Hexagonal Sc4InBiN2 from first principles

The starting structure is a calculated one from the Open Quantum Materials Database.

Method
The geometry is from r2SCAN (our DFT code, 500 eV cutoff) under symmetry constraints. Single-point runs followed with the hybrid HSE06 (our DFT code). Values from PBEsol (our DFT code) and the machine-learned potential PET-MAD-S 1.6 follow a separate relaxation.

Computing times, on virtual CPUs of a shared AMD EPYC server
Method | k-points | One run
r2SCAN (our DFT code) | 13×13×3 | 86 s on 1 CPU
r2SCAN (VASP) | 13×13×3 | not given
PBEsol (our DFT code) | 13×13×3 | 27 s on 1 CPU
TM (VASP) | 13×13×3 | not given
r2SCAN+SOC (our DFT code) | 13×13×3 | 2.9 min on 1 CPU
HSE06 (our DFT code) | 12×12×3 | 74 s on 8 CPUs
PET-MAD-S 1.6 | n/a | under 1 s on 1 CPU
One run is the wall time to compute the 8-atom cell from scratch, at fixed geometry with those k-points, plus any analysis of its bands, orbitals and charges, which differs between methods.

HSE06 tends to make a metal's bands too wide and its moments too large, so a GGA is often nearer to measurement. The density of states is a broadened average over interpolated bands, and can be 20% or more from the value at the Fermi level itself.

Properties
Property | r2SCAN | HSE06 | PBEsol | PET-MAD-S 1.6
Formation energy (eV/atom) | −1.325 | n/a | −1.293 | −1.338
Volume per atom (Å³) | 17.44 | n/a | 17.00 | 17.30
Bulk modulus (GPa) | n/a | n/a | 108 | 98
Density of states at E_F (states/eV per atom) | 0.48 | 0.41 | 0.49 | n/a
Shear modulus (GPa) | n/a | n/a | 65 | 72
Debye temperature from elasticity (K) | n/a | n/a | 407 | 427
Highest phonon at Γ (cm⁻¹) | n/a | n/a | 474 | 442

It has no band gap in r2SCAN, and the states at the Fermi level are mainly Sc d. It has none in HSE06 either.

Stability
At 0 K, PBEsol finds no imaginary vibration at the zone centre.

Structure
data_Sc4InBiN2
_symmetry_space_group_name_H-M 'P-6m2'
_symmetry_Int_Tables_number 187
_cell_length_a 3.329
_cell_length_b 3.329
_cell_length_c 14.535
_cell_angle_alpha 90
_cell_angle_beta 90
_cell_angle_gamma 120
loop_
_atom_site_label
_atom_site_fract_x
_atom_site_fract_y
_atom_site_fract_z
N1 0.3333 0.6667 0.2532
Sc1 0.6667 0.3333 0.3306
Sc2 0 0 0.1701
In1 0.6667 0.3333 0
Bi1 0 0 0.5